Computed properties of Ru2PtGa3 (P4/mmm)

The starting structure is a calculated one from the Alexandria database (agm002337607).

Method
The geometry is from r2SCAN (our DFT code, 500 eV cutoff) under symmetry constraints. Single-point runs followed with the hybrid HSE06 (our DFT code). Values from PBEsol (our DFT code) and the machine-learned potential PET-OMAD-S follow a separate relaxation.

Computing times, on virtual CPUs of a shared AMD EPYC server
Method | k-points | One run
r2SCAN (our DFT code) | 13×13×4 | 38 s on 1 CPU
r2SCAN (VASP) | 13×13×4 | not given
PBEsol (our DFT code) | 13×13×4 | 31 s on 1 CPU
v2-sregTM (VASP) | 13×13×4 | not given
r2SCAN+rVV10+SOC (our DFT code) | 13×13×4 | 80 s on 1 CPU
HSE06 (our DFT code) | 12×12×4 | 39 s on 6 CPUs
PET-OMAD-S | n/a | under 1 s on 1 CPU
One run is the wall time to compute the 6-atom cell from scratch, at fixed geometry with those k-points, plus any analysis of its bands, orbitals and charges, which differs between methods.

HSE06 tends to make a metal's bands too wide and its moments too large, so a GGA is often nearer to measurement. The density of states is a broadened average over interpolated bands, and can be 20% or more from the value at the Fermi level itself.

Structure
Tetragonal, P4/mmm (No. 123), with a = 3.047 Å, c = 8.950 Å
Ga 1d (1/2, 1/2, 1/2), 2h (1/2, 1/2, 0.181)
Ru 2g (0, 0, 0.333)
Pt 1a (0, 0, 0)

Properties
Property | r2SCAN | HSE06 | PBEsol | PET-OMAD-S
Formation energy (eV/atom) | −0.455 | n/a | −0.433 | −0.447
Volume per atom (Å³) | 13.85 | n/a | 13.73 | 13.70
Bulk modulus (GPa) | n/a | n/a | 216 | 196
Density of states at E_F (states/eV per atom) | 0.38 | 0.24 | 0.47 | n/a
Shear modulus (GPa) | n/a | n/a | 78 | 70
Debye temperature from elasticity (K) | n/a | n/a | 353 | 335
Highest phonon at Γ (cm⁻¹) | n/a | n/a | 235 | 232

It has no band gap in r2SCAN, and the states at the Fermi level are mainly Ru d. It has none in HSE06 either.

Stability
At 0 K, PBEsol finds no imaginary vibration at the zone centre.